Relaxed structures: Cd3Zn4S4Se3

One point defect at a time was put into Cd3Zn4S4Se3: Se vacancy (site 1 of 3); S-on-Se antisite (site 2 of 3); Zn-on-Cd antisite (site 2 of 3). The perfect cell has 42 atoms. Its lattice was held, and the atoms relaxed.

Cd3Zn4S4Se3 (R3m), relaxed in HSE06:
{"group": "R3m", "cell": {"a": 4.046, "c": 70.026}, "sites": [["Cd", "3a", 0, 0, 0.143], ["Cd", "3a", 0, 0, 0.2869], ["Cd", "3a", 0, 0, 0.4267], ["S", "3a", 0, 0, 0.1069], ["S", "3a", 0, 0, 0.5371], ["S", "3a", 0, 0, 0.6769], ["S", "3a", 0, 0, 0.967], ["Se", "3a", 0, 0, 0.2491], ["Se", "3a", 0, 0, 0.3889], ["Se", "3a", 0, 0, 0.8256], ["Zn", "3a", 0, 0, 0.0004], ["Zn", "3a", 0, 0, 0.5706], ["Zn", "3a", 0, 0, 0.7103], ["Zn", "3a", 0, 0, 0.8607]]}

A neutral Se vacancy (site 1 of 3) in Cd3Zn4S4Se3 (R3m), 42-atom cell, relaxed in HSE06:
41
Lattice="6.0697 -3.5044 0 6.0697 3.5044 0 2.0232 1.1681 23.3418" pbc="T T T"
S 4.063 -2.206 0.659
S 8.095 -2.149 0.651
S 6.057 1.299 0.658
Zn 8.095 -2.213 2.996
Zn 6.072 1.266 3.002
Zn 10.116 1.264 3.004
Se 6.068 -1.072 3.877
Se 10.121 -1.074 3.881
Se 8.094 2.441 3.859
Cd 6.069 -1.162 6.525
Cd 4.046 2.336 6.532
Cd 8.092 2.344 6.509
S 4.043 -0.008 7.52
S 8.094 0.007 7.511
S 12.14 0.002 7.513
Cd 4.043 -0.121 10.048
Cd 8.107 -0.075 10.037
Cd 6.052 3.426 10.039
Se 2.027 1.08 11.17
Se 6.061 1.077 11.17
Se 10.115 1.055 11.249
Zn 2.082 1.04 13.619
Zn 6.008 1.038 13.619
Zn 10.115 0.91 13.732
S 6.068 -1.313 14.307
S 8.092 2.192 14.305
S 4.045 2.106 14.531
Zn 6.457 -1.433 16.555
Zn 7.699 2.068 16.552
Zn 4.046 1.767 17.05
Se 8.142 -0.06 17.554
Se 6.02 3.446 17.555
Cd 4.048 0.313 19.355
Cd 8.081 0.18 20.272
Cd 12.155 0.179 20.273
S 10.118 1.534 20.843
S 8.212 -2.221 20.959
S 5.955 1.283 20.959
Zn 10.119 1.398 23.213
Zn 8.143 -2.21 23.291
Zn 6.025 1.294 23.291

A neutral Se vacancy (site 1 of 3) in Cd3Zn4S4Se3 (R3m), 42-atom cell, relaxed in PBEsol (doubtful: it relaxed to a cell whose proportions differ from the given one's by over 8%):
41
Lattice="5.9949 -3.4611 0.0003 5.9949 3.4611 0.0001 1.999 1.1533 23.1089" pbc="T T T"
S 4.019 -2.188 0.634
S 7.997 -2.123 0.626
S 5.979 1.274 0.633
Zn 7.997 -2.185 2.946
Zn 5.996 1.247 2.953
Zn 9.995 1.245 2.956
Se 5.994 -1.06 3.822
Se 9.998 -1.062 3.827
Se 7.995 2.411 3.797
Cd 5.993 -1.145 6.448
Cd 7.994 2.319 6.425
Cd 3.997 2.307 6.456
S 7.994 0.012 7.436
S 11.992 0.004 7.439
S 3.992 -0.007 7.452
Cd 8.007 -0.067 9.934
Cd 5.978 3.39 9.937
Cd 3.991 -0.116 9.956
Se 1.999 1.075 11.089
Se 5.987 1.071 11.088
Se 9.99 1.044 11.166
Zn 2.043 1.035 13.515
Zn 5.943 1.034 13.515
Zn 9.988 0.91 13.622
S 5.985 -1.286 14.185
S 7.996 2.175 14.183
S 3.993 2.086 14.404
Zn 6.344 -1.394 16.423
Zn 7.638 2.066 16.421
Zn 3.996 1.747 16.853
Se 8.062 -0.068 17.395
Se 5.924 3.394 17.396
Cd 4.001 0.28 19.095
Cd 7.984 0.167 20.081
Cd 12.009 0.166 20.081
S 9.996 1.53 20.628
S 2.147 1.24 20.737
S 5.855 1.239 20.738
Zn 8.045 -2.191 23.047
Zn 5.952 1.269 23.047
Zn 9.996 1.373 22.972

A neutral Se vacancy (site 1 of 3) in Cd3Zn4S4Se3 (R3m), 42-atom cell, relaxed in r2SCAN:
41
Lattice="6.0364 -3.4851 0 6.0364 3.4851 0 2.0121 1.1617 23.296" pbc="T T T"
S 4.042 -2.195 0.646
S 8.049 -2.131 0.639
S 6.019 1.291 0.645
Zn 8.05 -2.193 2.969
Zn 6.036 1.263 2.975
Zn 10.06 1.261 2.977
Se 6.033 -1.061 3.848
Se 8.048 2.434 3.824
Se 10.065 -1.062 3.852
Cd 6.035 -1.153 6.492
Cd 10.061 -1.161 6.5
Cd 8.049 2.335 6.471
S 4.021 -0.006 7.512
S 8.05 0.012 7.499
S 12.075 0.005 7.502
Cd 4.022 -0.129 10.036
Cd 8.066 -0.078 10.02
Cd 6.021 3.403 10.022
Se 2.017 1.071 11.18
Se 6.03 1.068 11.18
Se 10.061 1.043 11.261
Zn 2.067 1.034 13.615
Zn 5.98 1.034 13.614
Zn 10.06 0.907 13.727
S 6.032 -1.303 14.299
S 8.051 2.182 14.298
S 4.024 2.093 14.518
Zn 6.423 -1.427 16.534
Zn 7.66 2.057 16.533
Zn 4.024 1.76 17.005
Se 8.101 -0.062 17.529
Se 5.983 3.423 17.529
Cd 4.025 0.3 19.257
Cd 8.035 0.176 20.247
Cd 12.088 0.175 20.247
S 10.061 1.543 20.805
S 8.188 -2.224 20.92
S 5.899 1.261 20.92
Zn 8.099 -2.199 23.236
Zn 5.987 1.285 23.237
Zn 10.061 1.395 23.158

A neutral S-on-Se antisite (site 2 of 3) in Cd3Zn4S4Se3 (R3m), 42-atom cell, relaxed in HSE06:
42
Lattice="6.0697 -3.5044 0 6.0697 3.5044 0 2.0232 1.1681 23.3418" pbc="T T T"
Zn 4.047 0 0.028
Zn 8.093 0 0.029
Zn 6.07 3.504 0.029
S 2.023 1.168 0.721
S 6.07 1.168 0.724
S 10.116 1.168 0.721
Zn 2.023 1.168 3.069
Zn 6.07 1.168 3.074
Zn 10.116 1.168 3.069
Se 6.07 -1.17 3.912
Se 10.115 -1.167 3.912
Se 8.095 2.337 3.912
Cd 6.07 -1.175 6.564
Cd 10.111 -1.165 6.564
Cd 8.099 2.339 6.565
S 4.055 0.005 7.524
S 8.084 0.005 7.524
S 6.07 3.494 7.524
Cd 4.108 0.036 10.057
Cd 8.031 0.036 10.057
Cd 6.07 3.433 10.057
Se 2.023 1.168 11.113
S 6.07 1.168 11.133
Se 10.116 1.168 11.113
Zn 6.07 1.168 13.492
Zn 2.023 1.168 13.569
Zn 10.116 1.168 13.569
S 6.07 -1.159 14.234
S 4.055 2.332 14.234
S 8.085 2.332 14.234
Zn 6.07 -1.16 16.583
Zn 4.054 2.332 16.583
Zn 8.086 2.332 16.583
Se 4.042 -0.002 17.425
Se 8.097 -0.002 17.425
Se 12.139 0.005 17.425
Cd 4.046 0 20.077
Cd 8.094 0 20.077
Cd 12.139 0.001 20.077
S 2.023 1.168 21.025
S 6.07 1.168 21.024
S 10.116 1.168 21.025

A neutral S-on-Se antisite (site 2 of 3) in Cd3Zn4S4Se3 (R3m), 42-atom cell, relaxed in PBEsol (doubtful: it relaxed to a cell whose proportions differ from the given one's by over 8%):
42
Lattice="5.9949 -3.4611 0.0003 5.9949 3.4611 0.0001 1.999 1.1533 23.1089" pbc="T T T"
Zn 3.997 0 0.033
Zn 7.993 0 0.034
Zn 5.995 3.46 0.034
S 1.999 1.153 0.708
S 5.995 1.153 0.712
S 9.992 1.154 0.709
Zn 1.999 1.154 3.029
Zn 5.995 1.154 3.034
Zn 9.992 1.154 3.029
Se 5.995 -1.156 3.862
Se 9.99 -1.153 3.863
Se 7.995 2.308 3.862
Cd 5.995 -1.161 6.487
Cd 9.986 -1.151 6.487
Cd 7.999 2.311 6.487
S 4.005 0.005 7.45
S 7.984 0.005 7.45
S 5.995 3.451 7.45
Cd 4.062 0.037 9.952
Cd 7.928 0.037 9.952
Cd 5.995 3.386 9.952
Se 1.999 1.153 11.018
S 5.995 1.154 11.043
Se 9.992 1.153 11.019
Zn 1.999 1.154 13.447
Zn 5.995 1.154 13.371
Zn 9.992 1.154 13.448
S 5.995 -1.144 14.095
S 4.005 2.303 14.095
S 7.985 2.302 14.095
Zn 5.995 -1.146 16.416
Zn 4.004 2.303 16.416
Zn 7.987 2.303 16.417
Se 3.993 -0.003 17.248
Se 7.998 -0.003 17.248
Se 11.99 0.005 17.249
Cd 3.997 -0.001 19.872
Cd 7.995 -0.001 19.873
Cd 11.99 0 19.873
S 1.999 1.153 20.826
S 5.996 1.153 20.824
S 9.992 1.153 20.826

A neutral S-on-Se antisite (site 2 of 3) in Cd3Zn4S4Se3 (R3m), 42-atom cell, relaxed in r2SCAN:
42
Lattice="6.0364 -3.4851 0 6.0364 3.4851 0 2.0121 1.1617 23.296" pbc="T T T"
Zn 4.025 0 0.03
Zn 8.048 0 0.032
Zn 6.036 3.485 0.032
S 2.012 1.162 0.717
S 6.036 1.162 0.72
S 10.061 1.162 0.717
Zn 2.012 1.162 3.049
Zn 10.061 1.162 3.049
Zn 6.036 1.162 3.054
Se 6.037 -1.164 3.886
Se 10.059 -1.161 3.886
Se 8.05 2.324 3.886
Cd 6.036 -1.169 6.533
Cd 10.055 -1.158 6.533
Cd 8.054 2.327 6.533
S 4.033 0.005 7.512
S 8.039 0.005 7.512
S 6.036 3.475 7.512
Cd 4.089 0.037 10.038
Cd 7.984 0.037 10.038
Cd 6.036 3.411 10.038
Se 2.012 1.162 11.115
S 6.036 1.162 11.142
Se 10.06 1.162 11.115
Zn 6.036 1.162 13.482
Zn 2.012 1.162 13.555
Zn 10.061 1.162 13.555
S 6.036 -1.153 14.215
S 4.032 2.319 14.215
S 8.041 2.319 14.215
Zn 6.036 -1.154 16.548
Zn 4.031 2.319 16.548
Zn 8.042 2.319 16.548
Se 4.02 -0.002 17.384
Se 8.052 -0.002 17.384
Se 12.073 0.005 17.384
Cd 4.024 0 20.03
Cd 8.049 -0.001 20.03
Cd 12.072 0.001 20.03
S 2.012 1.161 20.999
S 6.037 1.162 20.997
S 10.06 1.162 20.999

A neutral Zn-on-Cd antisite (site 2 of 3) in Cd3Zn4S4Se3 (R3m), 42-atom cell, relaxed in HSE06:
42
Lattice="6.0697 -3.5044 0 6.0697 3.5044 0 2.0232 1.1681 23.3418" pbc="T T T"
Zn 4.046 0 0.043
Zn 8.093 0.001 0.039
Zn 6.071 3.504 0.039
S 8.091 -2.335 0.739
S 6.071 1.169 0.739
S 10.117 1.166 0.739
Zn 8.09 -2.335 3.093
Zn 6.072 1.17 3.093
Zn 10.116 1.165 3.093
Se 6.062 -1.164 3.94
Se 4.047 2.328 3.94
Se 8.101 2.341 3.94
Cd 6.033 -1.147 6.6
Cd 4.047 2.294 6.6
Cd 8.13 2.357 6.6
S 8.093 0 7.492
S 6.07 3.504 7.492
S 4.046 0 7.69
Cd 8.093 0 10.017
Cd 6.07 3.504 10.017
Zn 4.046 0 10.064
Se 2.118 1.113 11.049
Se 5.975 1.113 11.049
Se 10.116 1.277 11.049
Zn 2.038 1.16 13.52
Zn 6.056 1.16 13.52
Zn 10.116 1.185 13.52
S 6.081 -1.174 14.217
S 10.116 -1.155 14.217
S 8.082 2.33 14.217
Zn 6.074 -1.171 16.571
Zn 10.116 -1.163 16.571
Zn 8.089 2.334 16.571
Se 4.047 0 17.411
Se 8.093 0 17.422
Se 6.07 3.504 17.422
Cd 4.047 0 20.071
Cd 8.092 0 20.081
Cd 6.07 3.504 20.081
S 2.025 1.167 21.029
S 6.068 1.167 21.033
S 10.116 1.17 21.029

A neutral Zn-on-Cd antisite (site 2 of 3) in Cd3Zn4S4Se3 (R3m), 42-atom cell, relaxed in PBEsol (doubtful: it relaxed to a cell whose proportions differ from the given one's by over 8%):
42
Lattice="5.9949 -3.4611 0.0003 5.9949 3.4611 0.0001 1.999 1.1533 23.1089" pbc="T T T"
Zn 3.996 -0.001 0.049
Zn 7.993 0.001 0.044
Zn 5.996 3.46 0.043
S 7.991 -2.306 0.728
S 5.997 1.155 0.728
S 9.992 1.151 0.728
Zn 7.99 -2.305 3.054
Zn 9.992 1.15 3.054
Zn 5.998 1.155 3.054
Se 5.987 -1.149 3.892
Se 3.997 2.298 3.892
Se 8.001 2.312 3.892
Cd 5.952 -1.129 6.525
Cd 3.997 2.258 6.525
Cd 8.036 2.332 6.524
S 7.993 0 7.415
S 5.995 3.461 7.414
S 3.997 0 7.631
Cd 7.993 0 9.91
Cd 5.995 3.461 9.91
Zn 3.997 0 9.969
Se 2.094 1.098 10.953
Se 5.899 1.098 10.953
Se 9.992 1.264 10.953
Zn 2.011 1.146 13.396
Zn 5.983 1.146 13.396
Zn 9.992 1.168 13.396
S 6.006 -1.16 14.076
S 9.992 -1.141 14.076
S 7.983 2.301 14.076
Zn 6 -1.157 16.403
Zn 9.992 -1.149 16.403
Zn 7.989 2.305 16.403
Se 3.997 0 17.232
Se 7.994 0 17.246
Se 5.995 3.461 17.245
Cd 3.998 0 19.864
Cd 7.993 0 19.876
Cd 5.996 3.46 19.876
S 2.001 1.152 20.83
S 5.993 1.152 20.835
S 9.992 1.156 20.83

A neutral Zn-on-Cd antisite (site 2 of 3) in Cd3Zn4S4Se3 (R3m), 42-atom cell, relaxed in r2SCAN:
42
Lattice="6.0364 -3.4851 0 6.0364 3.4851 0 2.0121 1.1617 23.296" pbc="T T T"
Zn 4.023 -0.001 0.047
Zn 8.048 0.001 0.042
Zn 6.037 3.485 0.042
S 8.046 -2.321 0.737
S 6.038 1.163 0.737
S 10.061 1.159 0.737
Zn 8.046 -2.322 3.075
Zn 6.039 1.163 3.075
Zn 10.061 1.158 3.075
Se 6.028 -1.157 3.918
Se 4.024 2.314 3.918
Se 8.057 2.328 3.918
Cd 5.989 -1.134 6.574
Cd 4.024 2.269 6.574
Cd 8.096 2.351 6.573
S 8.048 0 7.474
S 6.036 3.485 7.474
S 4.024 0 7.709
Cd 8.048 0 9.992
Cd 6.036 3.485 9.992
Zn 4.024 0 10.067
Se 2.108 1.106 11.047
Se 5.94 1.106 11.047
Se 10.061 1.273 11.047
Zn 2.025 1.154 13.501
Zn 6.023 1.154 13.502
Zn 10.061 1.177 13.501
S 6.047 -1.168 14.193
S 10.061 -1.149 14.193
S 8.038 2.317 14.193
Zn 6.041 -1.164 16.533
Zn 10.061 -1.157 16.533
Zn 8.044 2.321 16.533
Se 4.024 0 17.366
Se 8.048 0 17.38
Se 6.036 3.485 17.38
Cd 4.025 0 20.022
Cd 8.048 0.001 20.034
Cd 6.036 3.484 20.034
S 2.014 1.161 21.003
S 6.034 1.161 21.007
S 10.061 1.164 21.003
